Relaxed structures: MoCuAl2

The amount of In in MoCuAl2 was varied, by putting it in place of one Al atom in cells of 32, 16 and 8 atoms. In each cell the atoms and the lattice relaxed.

MoCuAl2 (P4/mmm), spin-polarized, relaxed in mBEEF (VASP):
{"group": "P4/mmm", "cell": {"a": 3.983, "c": 3.465}, "sites": [["Al", "2e", 0, 0.5, 0.5], ["Cu", "1c", 0.5, 0.5, 0], ["Mo", "1a", 0, 0, 0]]}

MoCuAl2 (P4/mmm), spin-polarized, relaxed in HSE06 (our DFT code):
{"group": "P4/mmm", "cell": {"a": 4.013, "c": 3.477}, "sites": [["Al", "2e", 0, 0.5, 0.5], ["Cu", "1c", 0.5, 0.5, 0], ["Mo", "1a", 0, 0, 0]]}

In substituting for Al in MoCuAl2 (P4/mmm), 6.25% In, spin-polarized, relaxed in r2SCAN (our DFT code):
{"group": "Immm", "cell": {"a": 8.001, "b": 8.071, "c": 14.045}, "sites": [["Al", "2a", 0, 0, 0], ["Al", "2b", 0, 0.5, 0.5], ["Al", "2c", 0, 0, 0.5], ["Al", "4i", 0, 0, 0.2528], ["Al", "4j", 0, 0.5, 0.2484], ["Al", "8k", 0.25, 0.25, 0.25], ["Al", "8n", 0.2481, 0.2562, 0.5], ["Cu", "8m", 0.2467, 0, 0.3723], ["Cu", "8m", 0.2482, 0.5, 0.3732], ["In", "2d", 0, 0.5, 0], ["Mo", "8l", 0, 0.2419, 0.1273], ["Mo", "8l", 0, 0.2508, 0.3751]]}

In substituting for Al in MoCuAl2 (P4/mmm), 6.25% In, spin-polarized, relaxed in PBEsol (our DFT code):
{"group": "Immm", "cell": {"a": 7.985, "b": 8.03, "c": 13.966}, "sites": [["Al", "2a", 0, 0, 0], ["Al", "2b", 0, 0.5, 0.5], ["Al", "2c", 0, 0, 0.5], ["Al", "4i", 0, 0, 0.256], ["Al", "4j", 0, 0.5, 0.2453], ["Al", "8k", 0.25, 0.25, 0.25], ["Al", "8n", 0.2483, 0.2551, 0.5], ["Cu", "8m", 0.2468, 0, 0.3736], ["Cu", "8m", 0.2478, 0.5, 0.3722], ["In", "2d", 0, 0.5, 0], ["Mo", "8l", 0, 0.2381, 0.1272], ["Mo", "8l", 0, 0.2541, 0.375]]}

In substituting for Al in MoCuAl2 (P4/mmm), 6.25% In, spin-polarized, relaxed in HSE06 (our DFT code):
{"group": "Immm", "cell": {"a": 8.038, "b": 8.11, "c": 13.968}, "sites": [["Al", "2b", 0, 0.5, 0.5], ["Al", "2c", 0, 0, 0.5], ["Al", "2d", 0, 0.5, 0], ["Al", "4i", 0, 0, 0.2489], ["Al", "4j", 0, 0.5, 0.2523], ["Al", "8k", 0.25, 0.25, 0.25], ["Al", "8n", 0.2481, 0.2446, 0.5], ["Cu", "8m", 0.2466, 0.5, 0.3726], ["Cu", "8m", 0.2487, 0, 0.3736], ["In", "2a", 0, 0, 0], ["Mo", "8l", 0, 0.2493, 0.3752], ["Mo", "8l", 0, 0.2572, 0.1271]]}

In substituting for Al in MoCuAl2 (P4/mmm), 12.5% In, spin-polarized, relaxed in r2SCAN (our DFT code):
{"group": "Immm", "cell": {"a": 7.084, "b": 7.993, "c": 8.123}, "sites": [["Al", "2a", 0, 0, 0], ["Al", "2b", 0, 0.5, 0.5], ["Al", "2c", 0, 0, 0.5], ["Al", "8l", 0, 0.2483, 0.2546], ["Cu", "8n", 0.2428, 0.2518, 0.5], ["In", "2d", 0, 0.5, 0], ["Mo", "8m", 0.2462, 0, 0.2428]]}

In substituting for Al in MoCuAl2 (P4/mmm), 12.5% In, spin-polarized, relaxed in PBEsol (our DFT code):
{"group": "Immm", "cell": {"a": 7.05, "b": 7.935, "c": 8.115}, "sites": [["Al", "2a", 0, 0, 0], ["Al", "2b", 0, 0.5, 0.5], ["Al", "2c", 0, 0, 0.5], ["Al", "8l", 0, 0.2484, 0.2543], ["Cu", "8n", 0.243, 0.2509, 0.5], ["In", "2d", 0, 0.5, 0], ["Mo", "8m", 0.2468, 0, 0.2417]]}

In substituting for Al in MoCuAl2 (P4/mmm), 12.5% In, spin-polarized, relaxed in HSE06 (our DFT code):
{"group": "Immm", "cell": {"a": 7.028, "b": 8.046, "c": 8.168}, "sites": [["Al", "2a", 0, 0, 0], ["Al", "2b", 0, 0.5, 0.5], ["Al", "2c", 0, 0, 0.5], ["Al", "8l", 0, 0.2482, 0.2537], ["Cu", "8n", 0.2438, 0.2519, 0.5], ["In", "2d", 0, 0.5, 0], ["Mo", "8m", 0.2465, 0, 0.2431]]}

In substituting for Al in MoCuAl2 (P4/mmm), 25% In, spin-polarized, relaxed in r2SCAN (our DFT code):
8
Lattice="0 4.1459 -3.5757 0 -4.1459 -3.5757 -3.9999 0 3.5757" pbc="T T T"
Mo 0 0 -3.576
In 0 -2.073 -1.788
Al -2 0 -1.788
Al 0 2.073 -1.788
Cu -2 -2.073 0
Mo 0 0 0
Cu -2 2.073 0
Al -2 0 1.788

In substituting for Al in MoCuAl2 (P4/mmm), 25% In, spin-polarized, relaxed in PBEsol (our DFT code):
8
Lattice="0 4.1624 -3.5569 0 -4.1624 -3.5569 -3.9428 0 3.5569" pbc="T T T"
Mo 0 0 -3.557
In 0 -2.081 -1.778
Al -1.971 0 -1.778
Al 0 2.081 -1.778
Cu -1.971 -2.081 0
Mo 0 0 0
Cu -1.971 2.081 0
Al -1.971 0 1.778

In substituting for Al in MoCuAl2 (P4/mmm), 25% In, spin-polarized, relaxed in mBEEF (VASP):
8
Lattice="0 4.1394 -3.5536 0 -4.1394 -3.5536 -3.9867 0 3.5536" pbc="T T T"
Mo 0 0 -3.554
In 0 -2.07 -1.777
Al -1.993 0 -1.777
Al 0 2.07 -1.777
Cu -1.993 -2.07 0
Mo 0 0 0
Cu -1.993 2.07 0
Al -1.993 0 1.777

In substituting for Al in MoCuAl2 (P4/mmm), 25% In, spin-polarized, relaxed in HSE06 (our DFT code):
8
Lattice="0 4.1625 -3.5543 0 -4.1625 -3.5543 -4.0239 0 3.5543" pbc="T T T"
Mo 0 0 -3.554
In 0 -2.081 -1.777
Al -2.012 0 -1.777
Al 0 2.081 -1.777
Cu -2.012 -2.081 0
Mo 0 0 0
Cu -2.012 2.081 0
Al -2.012 0 1.777
